Relaxed structures: Hg3Zn5S6Se2

One point defect at a time was put into Hg3Zn5S6Se2: Zn vacancy (site 4 of 5); Se vacancy (site 1 of 2); Hg vacancy (site 1 of 3). The perfect cell has 48 atoms. Its lattice was held, and the atoms relaxed.

Hg3Zn5S6Se2 (P3m1), relaxed in r2SCAN+rVV10:
{"group": "P3m1", "cell": {"a": 3.932, "c": 26.554}, "sites": [["Hg", "1a", 0, 0, 0.7459], ["Hg", "1b", "1/3", "2/3", 0.1206], ["Hg", "1b", "1/3", "2/3", 0.6109], ["S", "1a", 0, 0, 0.4022], ["S", "1a", 0, 0, 0.6527], ["S", "1a", 0, 0, 0.9127], ["S", "1b", "1/3", "2/3", 0.0267], ["S", "1b", "1/3", "2/3", 0.5162], ["S", "1c", "2/3", "1/3", 0.2873], ["Se", "1a", 0, 0, 0.1693], ["Se", "1c", "2/3", "1/3", 0.7944], ["Zn", "1a", 0, 0, 0.0002], ["Zn", "1a", 0, 0, 0.2606], ["Zn", "1a", 0, 0, 0.4896], ["Zn", "1c", "2/3", "1/3", 0.3748], ["Zn", "1c", "2/3", "1/3", 0.8859]]}

A neutral Zn vacancy (site 4 of 5) in Hg3Zn5S6Se2 (P3m1), 48-atom cell, relaxed in r2SCAN:
{"group": "P31m", "cell": {"a": 6.854, "c": 26.622}, "sites": [["Hg", "1a", 0, 0, 0.7471], ["Hg", "2b", "1/3", "2/3", 0.7442], ["Hg", "3c", 0, 0.2994, 0.1251], ["Hg", "3c", 0, 0.33, 0.6086], ["S", "1a", 0, 0, 0.3989], ["S", "1a", 0, 0, 0.6537], ["S", "1a", 0, 0, 0.913], ["S", "2b", "1/3", "2/3", 0.4002], ["S", "2b", "1/3", "2/3", 0.6517], ["S", "2b", "1/3", "2/3", 0.915], ["S", "3c", 0, 0.3306, 0.0293], ["S", "3c", 0, 0.3325, 0.5149], ["S", "3c", 0, 0.6558, 0.2838], ["Se", "1a", 0, 0, 0.1859], ["Se", "2b", "1/3", "2/3", 0.1669], ["Se", "3c", 0, 0.6633, 0.795], ["Zn", "1a", 0, 0, 0.0009], ["Zn", "1a", 0, 0, 0.4853], ["Zn", "2b", "1/3", "2/3", 0.0037], ["Zn", "2b", "1/3", "2/3", 0.2629], ["Zn", "2b", "1/3", "2/3", 0.4865], ["Zn", "3c", 0, 0.665, 0.8878], ["Zn", "3c", 0, 0.6657, 0.3697]]}

A neutral Zn vacancy (site 4 of 5) in Hg3Zn5S6Se2 (P3m1), 48-atom cell, relaxed in PBEsol:
{"group": "P31m", "cell": {"a": 6.808, "c": 26.425}, "sites": [["Hg", "1a", 0, 0, 0.7469], ["Hg", "2b", "1/3", "2/3", 0.7441], ["Hg", "3c", 0, 0.2854, 0.1273], ["Hg", "3c", 0, 0.3305, 0.6085], ["S", "1a", 0, 0, 0.3978], ["S", "1a", 0, 0, 0.6531], ["S", "1a", 0, 0, 0.9133], ["S", "2b", "1/3", "2/3", 0.3986], ["S", "2b", "1/3", "2/3", 0.6513], ["S", "2b", "1/3", "2/3", 0.9162], ["S", "3c", 0, 0.3288, 0.0311], ["S", "3c", 0, 0.3327, 0.5143], ["S", "3c", 0, 0.6593, 0.2816], ["Se", "1a", 0, 0, 0.1942], ["Se", "2b", "1/3", "2/3", 0.1653], ["Se", "3c", 0, 0.6633, 0.7949], ["Zn", "1a", 0, 0, 0.0015], ["Zn", "1a", 0, 0, 0.4848], ["Zn", "2b", "1/3", "2/3", 0.0057], ["Zn", "2b", "1/3", "2/3", 0.2604], ["Zn", "2b", "1/3", "2/3", 0.4856], ["Zn", "3c", 0, 0.6644, 0.8885], ["Zn", "3c", 0, 0.6666, 0.3683]]}

A neutral Zn vacancy (site 4 of 5) in Hg3Zn5S6Se2 (P3m1), 48-atom cell, relaxed in r2SCAN+rVV10:
{"group": "P31m", "cell": {"a": 6.811, "c": 26.554}, "sites": [["Hg", "1a", 0, 0, 0.7474], ["Hg", "2b", "1/3", "2/3", 0.7439], ["Hg", "3c", 0, 0.2918, 0.1259], ["Hg", "3c", 0, 0.3294, 0.6081], ["S", "1a", 0, 0, 0.3984], ["S", "1a", 0, 0, 0.654], ["S", "1a", 0, 0, 0.9133], ["S", "2b", "1/3", "2/3", 0.3994], ["S", "2b", "1/3", "2/3", 0.6516], ["S", "2b", "1/3", "2/3", 0.9159], ["S", "3c", 0, 0.3298, 0.0301], ["S", "3c", 0, 0.3326, 0.5145], ["S", "3c", 0, 0.6593, 0.2827], ["Se", "1a", 0, 0, 0.19], ["Se", "2b", "1/3", "2/3", 0.1662], ["Se", "3c", 0, 0.6625, 0.7955], ["Zn", "1a", 0, 0, 0.0011], ["Zn", "1a", 0, 0, 0.4848], ["Zn", "2b", "1/3", "2/3", 0.0048], ["Zn", "2b", "1/3", "2/3", 0.2616], ["Zn", "2b", "1/3", "2/3", 0.4858], ["Zn", "3c", 0, 0.6645, 0.8883], ["Zn", "3c", 0, 0.6664, 0.3688]]}

A neutral Se vacancy (site 1 of 2) in Hg3Zn5S6Se2 (P3m1), 48-atom cell, relaxed in r2SCAN:
{"group": "P31m", "cell": {"a": 6.854, "c": 26.622}, "sites": [["Hg", "3c", 0, 0.2428, 0.7544], ["Hg", "3c", 0, 0.6665, 0.1192], ["Hg", "3c", 0, 0.6755, 0.6156], ["S", "1a", 0, 0, 0.287], ["S", "2b", "1/3", "2/3", 0.287], ["S", "3c", 0, 0.3333, 0.4033], ["S", "3c", 0, 0.3344, 0.9074], ["S", "3c", 0, 0.3368, 0.6571], ["S", "3c", 0, 0.6663, 0.5188], ["S", "3c", 0, 0.6679, 0.0232], ["Se", "2b", "1/3", "2/3", 0.7851], ["Se", "3c", 0, 0.3332, 0.1674], ["Zn", "1a", 0, 0, 0.3763], ["Zn", "1a", 0, 0, 0.8961], ["Zn", "2b", "1/3", "2/3", 0.3763], ["Zn", "2b", "1/3", "2/3", 0.8754], ["Zn", "3c", 0, 0.333, 0.4925], ["Zn", "3c", 0, 0.3334, 0.2607], ["Zn", "3c", 0, 0.3365, 0.9967]]}

A neutral Se vacancy (site 1 of 2) in Hg3Zn5S6Se2 (P3m1), 48-atom cell, relaxed in PBEsol:
{"group": "P31m", "cell": {"a": 6.808, "c": 26.425}, "sites": [["Hg", "3c", 0, 0.2435, 0.7544], ["Hg", "3c", 0, 0.6667, 0.1188], ["Hg", "3c", 0, 0.6752, 0.616], ["S", "1a", 0, 0, 0.287], ["S", "2b", "1/3", "2/3", 0.2871], ["S", "3c", 0, 0.3333, 0.4036], ["S", "3c", 0, 0.3352, 0.907], ["S", "3c", 0, 0.3367, 0.6573], ["S", "3c", 0, 0.6663, 0.5195], ["S", "3c", 0, 0.6677, 0.0232], ["Se", "2b", "1/3", "2/3", 0.7844], ["Se", "3c", 0, 0.3334, 0.1671], ["Zn", "1a", 0, 0, 0.3765], ["Zn", "1a", 0, 0, 0.8949], ["Zn", "2b", "1/3", "2/3", 0.3765], ["Zn", "2b", "1/3", "2/3", 0.8753], ["Zn", "3c", 0, 0.333, 0.493], ["Zn", "3c", 0, 0.3334, 0.2606], ["Zn", "3c", 0, 0.3359, 0.9965]]}

A neutral Se vacancy (site 1 of 2) in Hg3Zn5S6Se2 (P3m1), 48-atom cell, relaxed in r2SCAN+rVV10:
{"group": "P31m", "cell": {"a": 6.811, "c": 26.554}, "sites": [["Hg", "3c", 0, 0.2421, 0.755], ["Hg", "3c", 0, 0.6668, 0.1185], ["Hg", "3c", 0, 0.6774, 0.6159], ["S", "1a", 0, 0, 0.2872], ["S", "2b", "1/3", "2/3", 0.2872], ["S", "3c", 0, 0.3333, 0.4037], ["S", "3c", 0, 0.3348, 0.9069], ["S", "3c", 0, 0.3381, 0.6581], ["S", "3c", 0, 0.6663, 0.5194], ["S", "3c", 0, 0.6677, 0.0228], ["Se", "2b", "1/3", "2/3", 0.7847], ["Se", "3c", 0, 0.3335, 0.1674], ["Zn", "1a", 0, 0, 0.3764], ["Zn", "1a", 0, 0, 0.8941], ["Zn", "2b", "1/3", "2/3", 0.3764], ["Zn", "2b", "1/3", "2/3", 0.8751], ["Zn", "3c", 0, 0.3329, 0.4928], ["Zn", "3c", 0, 0.3334, 0.2606], ["Zn", "3c", 0, 0.336, 0.9961]]}

A neutral Hg vacancy (site 1 of 3) in Hg3Zn5S6Se2 (P3m1), 48-atom cell, spin-polarized, relaxed in r2SCAN:
{"group": "P31m", "cell": {"a": 6.854, "c": 26.622}, "sites": [["Hg", "1a", 0, 0, 0.121], ["Hg", "2b", "1/3", "2/3", 0.1207], ["Hg", "2b", "1/3", "2/3", 0.6143], ["Hg", "3c", 0, 0.6537, 0.7375], ["S", "1a", 0, 0, 0.0262], ["S", "1a", 0, 0, 0.5226], ["S", "2b", "1/3", "2/3", 0.026], ["S", "2b", "1/3", "2/3", 0.5183], ["S", "3c", 0, 0.3333, 0.2887], ["S", "3c", 0, 0.6661, 0.4042], ["S", "3c", 0, 0.6675, 0.9109], ["S", "3c", 0, 0.702, 0.6483], ["Se", "3c", 0, 0.3286, 0.7911], ["Se", "3c", 0, 0.6664, 0.1697], ["Zn", "3c", 0, 0.3328, 0.3791], ["Zn", "3c", 0, 0.3355, 0.8832], ["Zn", "3c", 0, 0.6666, 0.2643], ["Zn", "3c", 0, 0.6669, 0.9986], ["Zn", "3c", 0, 0.6804, 0.4946]]}

A neutral Hg vacancy (site 1 of 3) in Hg3Zn5S6Se2 (P3m1), 48-atom cell, spin-polarized, relaxed in PBEsol:
{"group": "P31m", "cell": {"a": 6.808, "c": 26.425}, "sites": [["Hg", "1a", 0, 0, 0.1208], ["Hg", "2b", "1/3", "2/3", 0.1206], ["Hg", "2b", "1/3", "2/3", 0.6152], ["Hg", "3c", 0, 0.6558, 0.7372], ["S", "1a", 0, 0, 0.0261], ["S", "1a", 0, 0, 0.5238], ["S", "2b", "1/3", "2/3", 0.0259], ["S", "2b", "1/3", "2/3", 0.5188], ["S", "3c", 0, 0.3333, 0.2888], ["S", "3c", 0, 0.6662, 0.4046], ["S", "3c", 0, 0.6676, 0.9105], ["S", "3c", 0, 0.7053, 0.6477], ["Se", "3c", 0, 0.3291, 0.7903], ["Se", "3c", 0, 0.6664, 0.1696], ["Zn", "3c", 0, 0.3328, 0.3794], ["Zn", "3c", 0, 0.3355, 0.8828], ["Zn", "3c", 0, 0.6666, 0.2643], ["Zn", "3c", 0, 0.6669, 0.9986], ["Zn", "3c", 0, 0.68, 0.4951]]}

A neutral Hg vacancy (site 1 of 3) in Hg3Zn5S6Se2 (P3m1), 48-atom cell, spin-polarized, relaxed in r2SCAN+rVV10:
{"group": "P31m", "cell": {"a": 6.811, "c": 26.554}, "sites": [["Hg", "1a", 0, 0, 0.1206], ["Hg", "2b", "1/3", "2/3", 0.1204], ["Hg", "2b", "1/3", "2/3", 0.6147], ["Hg", "3c", 0, 0.6521, 0.7366], ["S", "1a", 0, 0, 0.0261], ["S", "1a", 0, 0, 0.5241], ["S", "2b", "1/3", "2/3", 0.0259], ["S", "2b", "1/3", "2/3", 0.5185], ["S", "3c", 0, 0.3333, 0.2891], ["S", "3c", 0, 0.6664, 0.4048], ["S", "3c", 0, 0.6678, 0.9106], ["S", "3c", 0, 0.7072, 0.6475], ["Se", "3c", 0, 0.328, 0.7907], ["Se", "3c", 0, 0.6664, 0.17], ["Zn", "3c", 0, 0.333, 0.3795], ["Zn", "3c", 0, 0.3359, 0.8827], ["Zn", "3c", 0, 0.6667, 0.2645], ["Zn", "3c", 0, 0.6669, 0.9984], ["Zn", "3c", 0, 0.6805, 0.4951]]}
